Relaxed structures: Zn8S4Se3Te

One point defect at a time was put into Zn8S4Se3Te: Se-on-S antisite (site 2 of 2); Se vacancy (site 1 of 2); Se vacancy (site 2 of 2). The perfect cell has 32 atoms. Its lattice was held, and the atoms relaxed.

Zn8S4Se3Te (Pmm2), relaxed in HSE06:
{"group": "Pmm2", "cell": {"a": 3.974, "b": 15.909, "c": 5.61}, "sites": [["S", "2h", 0.5, 0.1309, 0.0011], ["S", "2h", 0.5, 0.3767, 0.9985], ["Se", "1b", 0, 0.5, 0.4992], ["Se", "2g", 0, 0.2553, 0.5], ["Te", "1a", 0, 0, 0.5002], ["Zn", "1c", 0.5, 0, 0.7952], ["Zn", "1d", 0.5, 0.5, 0.7589], ["Zn", "2g", 0, 0.1341, 0.2324], ["Zn", "2g", 0, 0.3776, 0.2332], ["Zn", "2h", 0.5, 0.2533, 0.7581]]}

A neutral Se-on-S antisite (site 2 of 2) in Zn8S4Se3Te (Pmm2), 32-atom cell, relaxed in HSE06:
32
Lattice="-3.9738 0 -5.6103 3.9738 0 -5.6103 0 -15.9086 0" pbc="T T T"
Zn -0.002 -13.79 -9.924
Zn 0.062 -9.901 -9.86
Zn -0.002 -5.992 -9.92
Zn 0.001 -2.132 -9.921
Se -0.003 -11.874 -8.414
Se -0.003 -7.927 -8.418
Se 0 -4.053 -8.417
Te 0 -0.007 -8.416
Zn 1.987 -11.974 -6.997
Zn -1.987 -11.886 -6.961
Zn -1.987 -7.946 -6.956
Zn 1.987 -7.865 -6.99
Zn -1.987 -4.024 -6.972
Zn 1.987 -4.006 -6.977
Zn -1.987 -0.004 -6.764
Zn 1.987 -0.025 -6.766
S 1.987 -13.873 -5.602
S -1.987 -13.834 -5.605
S -1.987 -9.915 -5.621
Se 1.987 -9.918 -5.62
S -1.987 -5.984 -5.62
S 1.987 -5.948 -5.617
S -1.987 -2.082 -5.606
S 1.987 -2.084 -5.601
Zn 0.002 -13.79 -4.314
Zn 0.002 -5.992 -4.31
Zn -0.001 -2.132 -4.31
Zn -0.062 -9.901 -4.25
Se 0.003 -11.874 -2.804
Se 0.003 -7.927 -2.808
Se 0 -4.053 -2.807
Te 0 -0.007 -2.805

A neutral Se-on-S antisite (site 2 of 2) in Zn8S4Se3Te (Pmm2), 32-atom cell, relaxed in PBEsol:
32
Lattice="-3.9272 0 -5.5382 3.9272 0 -5.5382 0 -15.7088 0" pbc="T T T"
Zn -0.002 -13.617 -9.801
Zn -0.002 -5.916 -9.799
Zn 0.001 -2.105 -9.797
Zn 0.065 -9.776 -9.737
Se -0.004 -11.725 -8.305
Se -0.004 -7.826 -8.31
Se 0 -4.004 -8.308
Te 0 -0.007 -8.307
Zn 1.964 -11.829 -6.906
Zn -1.964 -11.737 -6.869
Zn -1.964 -7.846 -6.864
Zn 1.964 -7.762 -6.899
Zn -1.964 -3.972 -6.88
Zn 1.964 -3.955 -6.885
Zn -1.964 -0.004 -6.669
Zn 1.964 -0.027 -6.671
S -1.964 -9.79 -5.551
S -1.964 -13.66 -5.532
S 1.964 -13.701 -5.529
Se 1.964 -9.794 -5.549
S -1.964 -5.908 -5.548
S 1.964 -5.871 -5.544
S -1.964 -2.056 -5.533
S 1.964 -2.058 -5.528
Zn 0.002 -13.617 -4.262
Zn 0.002 -5.916 -4.261
Zn -0.001 -2.105 -4.258
Zn -0.065 -9.776 -4.198
Se 0.004 -11.725 -2.767
Se 0.004 -7.826 -2.772
Se 0 -4.004 -2.77
Te 0 -0.007 -2.769

A neutral Se-on-S antisite (site 2 of 2) in Zn8S4Se3Te (Pmm2), 32-atom cell, relaxed in r2SCAN:
32
Lattice="-3.9522 0 -5.5726 3.9522 0 -5.5726 0 -15.8068 0" pbc="T T T"
Zn -0.002 -13.701 -9.859
Zn -0.002 -5.954 -9.857
Zn 0.001 -2.119 -9.856
Zn 0.063 -9.837 -9.796
Se -0.003 -11.797 -8.357
Se -0.003 -7.876 -8.361
Se 0 -4.029 -8.36
Te 0.001 -0.007 -8.358
Zn 1.976 -11.897 -6.949
Zn -1.976 -11.809 -6.914
Zn -1.976 -7.896 -6.909
Zn 1.976 -7.813 -6.943
Zn -1.976 -3.999 -6.925
Zn 1.976 -3.981 -6.93
Zn -1.976 -0.004 -6.714
Zn 1.976 -0.025 -6.715
S 1.976 -13.782 -5.564
S -1.976 -13.743 -5.567
S -1.976 -9.851 -5.584
Se 1.976 -9.854 -5.582
S -1.976 -5.947 -5.582
S 1.976 -5.91 -5.578
S -1.976 -2.071 -5.568
S 1.976 -2.073 -5.563
Zn 0.002 -13.701 -4.287
Zn 0.002 -5.954 -4.284
Zn -0.001 -2.119 -4.283
Zn -0.063 -9.837 -4.223
Se 0.003 -11.797 -2.784
Se 0.003 -7.876 -2.789
Se 0 -4.029 -2.787
Te -0.001 -0.007 -2.785

A neutral Se vacancy (site 1 of 2) in Zn8S4Se3Te (Pmm2), 32-atom cell, relaxed in HSE06:
31
Lattice="-3.9738 0 -5.6103 3.9738 0 -5.6103 0 -15.9086 0" pbc="T T T"
Zn 0 -6.115 -9.924
Zn 0 -2.011 -9.914
Zn 0 -13.113 -9.676
Zn 0 -10.508 -9.702
Te 0 -15.635 -8.493
Se 0 -8.188 -8.503
Se 0 -4.056 -8.473
Zn -1.958 -7.988 -7.01
Zn 1.958 -7.988 -7.01
Zn -1.979 -4.03 -6.99
Zn 1.979 -4.03 -6.99
Zn -1.954 -15.882 -6.799
Zn 1.954 -15.882 -6.799
Zn -2.201 -11.89 -6.798
Zn 2.201 -11.89 -6.798
S -1.983 -6.024 -5.655
S 1.983 -6.024 -5.655
S -2.001 -13.808 -5.58
S 2.001 -13.808 -5.58
S -1.983 -9.938 -5.624
S 1.983 -9.938 -5.624
S -1.983 -2.056 -5.633
S 1.983 -2.056 -5.633
Zn 0 -13.811 -4.354
Zn 0 -9.884 -4.353
Zn 0 -6.019 -4.33
Zn 0 -2.129 -4.33
Se 0 -11.855 -2.849
Se 0 -7.97 -2.832
Se 0 -4.067 -2.831
Te 0 -0.003 -2.813

A neutral Se vacancy (site 1 of 2) in Zn8S4Se3Te (Pmm2), 32-atom cell, relaxed in PBEsol:
31
Lattice="-3.9272 0 -5.5382 3.9272 0 -5.5382 0 -15.7088 0" pbc="T T T"
Zn 0 -6.043 -9.796
Zn 0 -1.976 -9.784
Zn 0 -10.386 -9.58
Zn 0 -12.927 -9.544
Te 0 -15.42 -8.386
Se 0 -8.099 -8.396
Se 0 -4.005 -8.364
Zn -1.935 -7.891 -6.914
Zn 1.935 -7.891 -6.914
Zn -1.956 -3.979 -6.893
Zn 1.956 -3.979 -6.893
Zn -1.93 -15.678 -6.699
Zn 1.93 -15.678 -6.699
Zn -2.15 -11.744 -6.742
Zn 2.15 -11.744 -6.742
S -1.96 -5.949 -5.581
S 1.96 -5.949 -5.581
S -1.96 -2.029 -5.558
S 1.96 -2.029 -5.558
S -1.992 -13.634 -5.499
S 1.992 -13.634 -5.499
S -1.973 -9.817 -5.546
S 1.973 -9.817 -5.546
Zn 0 -13.642 -4.308
Zn 0 -9.761 -4.308
Zn 0 -5.946 -4.278
Zn 0 -2.105 -4.275
Se 0 -11.708 -2.828
Se 0 -7.872 -2.794
Se 0 -4.019 -2.791
Te 0 -0.004 -2.775

A neutral Se vacancy (site 1 of 2) in Zn8S4Se3Te (Pmm2), 32-atom cell, relaxed in r2SCAN:
31
Lattice="-3.9522 0 -5.5726 3.9522 0 -5.5726 0 -15.8068 0" pbc="T T T"
Zn 0 -6.081 -9.857
Zn 0 -1.995 -9.846
Zn 0 -13.01 -9.602
Zn 0 -10.46 -9.629
Te 0 -15.527 -8.433
Se 0 -8.145 -8.445
Se 0 -4.032 -8.415
Zn -1.948 -7.939 -6.961
Zn 1.948 -7.939 -6.961
Zn -1.969 -4.005 -6.94
Zn 1.969 -4.005 -6.94
Zn -2.179 -11.812 -6.768
Zn 2.179 -11.812 -6.768
Zn -1.945 -15.777 -6.746
Zn 1.945 -15.777 -6.746
S -1.978 -9.877 -5.585
S 1.978 -9.877 -5.585
S -1.972 -5.987 -5.616
S 1.972 -5.987 -5.616
S -1.972 -2.044 -5.594
S 1.972 -2.044 -5.594
S -1.995 -13.713 -5.542
S 1.995 -13.713 -5.542
Zn 0 -13.722 -4.331
Zn 0 -9.82 -4.332
Zn 0 -5.982 -4.303
Zn 0 -2.118 -4.302
Se 0 -11.778 -2.837
Se 0 -7.92 -2.813
Se 0 -4.043 -2.81
Te 0 -0.003 -2.794

A neutral Se vacancy (site 2 of 2) in Zn8S4Se3Te (Pmm2), 32-atom cell, relaxed in HSE06:
{"group": "Amm2", "cell": {"a": 15.909, "b": 7.948, "c": 11.221}, "sites": [["S", "8f", 0.1327, 0.2497, 0.5026], ["S", "8f", 0.3779, 0.2498, 0.9999], ["Se", "2b", 0.5, 0, 0.2537], ["Se", "4c", 0.2558, 0, 0.2515], ["Se", "4c", 0.2708, 0, 0.7568], ["Te", "2a", 0, 0, 0.2523], ["Te", "2a", 0, 0, 0.7556], ["Zn", "4c", 0.1346, 0, 0.3863], ["Zn", "4c", 0.1419, 0, 0.8846], ["Zn", "4c", 0.376, 0, 0.3874], ["Zn", "4c", 0.4176, 0, 0.8634], ["Zn", "4d", 0, 0.2487, 0.6049], ["Zn", "4e", 0.5, 0.2221, 0.1045], ["Zn", "8f", 0.2553, 0.2461, 0.6248]]}

A neutral Se vacancy (site 2 of 2) in Zn8S4Se3Te (Pmm2), 32-atom cell, relaxed in PBEsol:
{"group": "Amm2", "cell": {"a": 15.709, "b": 7.854, "c": 11.076}, "sites": [["S", "8f", 0.1327, 0.2497, 0.5024], ["S", "8f", 0.3779, 0.2481, 0.9992], ["Se", "2b", 0.5, 0, 0.2551], ["Se", "4c", 0.2559, 0, 0.2512], ["Se", "4c", 0.2718, 0, 0.7571], ["Te", "2a", 0, 0, 0.2521], ["Te", "2a", 0, 0, 0.7558], ["Zn", "4c", 0.1347, 0, 0.3864], ["Zn", "4c", 0.1423, 0, 0.8844], ["Zn", "4c", 0.3759, 0, 0.3884], ["Zn", "4c", 0.4187, 0, 0.8634], ["Zn", "4d", 0, 0.2485, 0.604], ["Zn", "4e", 0.5, 0.2244, 0.1066], ["Zn", "8f", 0.2555, 0.246, 0.6242]]}

A neutral Se vacancy (site 2 of 2) in Zn8S4Se3Te (Pmm2), 32-atom cell, relaxed in r2SCAN:
{"group": "Amm2", "cell": {"a": 15.807, "b": 7.904, "c": 11.145}, "sites": [["S", "8f", 0.1329, 0.2497, 0.5025], ["S", "8f", 0.3781, 0.2491, 0.9998], ["Se", "2b", 0.5, 0, 0.2545], ["Se", "4c", 0.256, 0, 0.2514], ["Se", "4c", 0.2715, 0, 0.7568], ["Te", "2a", 0, 0, 0.2522], ["Te", "2a", 0, 0, 0.7556], ["Zn", "4c", 0.1347, 0, 0.3864], ["Zn", "4c", 0.1423, 0, 0.8846], ["Zn", "4c", 0.376, 0, 0.3881], ["Zn", "4c", 0.4189, 0, 0.8626], ["Zn", "4d", 0, 0.2487, 0.6045], ["Zn", "4e", 0.5, 0.2229, 0.1056], ["Zn", "8f", 0.2556, 0.2462, 0.6245]]}
